Monoclinic Au3AgBi2In2 from first principles

Au3AgBi2In2 was built from Au3Ag3In2 (Pmmm) by replacing 66.7% of the Ag by Bi in an ordered pattern, then rearranging the Ag and Bi atoms into a pattern of space group Cm.

Method
The geometry is from PBEsol (our DFT code, 420 eV cutoff) under symmetry constraints. Single-point runs followed with the hybrid HSE06 (our DFT code).

Computing times, on virtual CPUs of a shared AMD EPYC server
Method | k-points | One run
PBEsol (our DFT code) | 6×6×6 | 2.9 min on 2 CPUs
r2SCAN (VASP) | 6×6×6 | not given
MS0 (VASP) | 6×6×6 | not given
HSE06 (our DFT code) | 6×6×6 | 2.4 min on 16 CPUs
One run is the wall time to compute the 16-atom cell from scratch, at fixed geometry with those k-points, plus any analysis of its bands, orbitals and charges, which differs between methods.

An atom moved by 1.3 Å as the cell relaxed, so its bonds may not be those that it was built with. A machine-learned potential finds that this structure, once disturbed, distorts and gains at least 18 meV per atom. HSE06 tends to make a metal's bands too wide and its moments too large, so a GGA is often nearer to measurement. The density of states is a broadened average over interpolated bands, and can be 20% or more from the value at the Fermi level itself.

Properties
Property | Method and value
Formation energy (eV/atom) | PBEsol gives −0.023
Volume per atom (Å³) | PBEsol gives 22.83
Density of states within 0.4 eV of E_F (states/eV per atom) | PBEsol gives 0.38, HSE06 gives 0.32

It has no band gap in PBEsol. It has none in HSE06 either. The machine-learned potential PET-MAD-S 1.6 has no result, as it relaxes the crystal to another structure.

Structure
Monoclinic, Cm (No. 8), with a = 9.117 Å, b = 9.656 Å, c = 9.387 Å, β = 117.9°
Ag 2a (0.056, 0, 0.920), 2a (0.309, 0, 0.246)
Bi 2a (0.414, 0, 0.000), 2a (0.873, 0, 0.205), 2a (0.701, 0, 0.817), 2a (0.027, 0, 0.591)
In 4b (0.174, 0.225, 0.325), 4b (0.393, 0.244, 0.752)
Au 2a (0.326, 0, 0.559), 2a (0.655, 0, 0.371), 4b (0.209, 0.252, 0.038), 4b (0.044, 0.306, 0.530)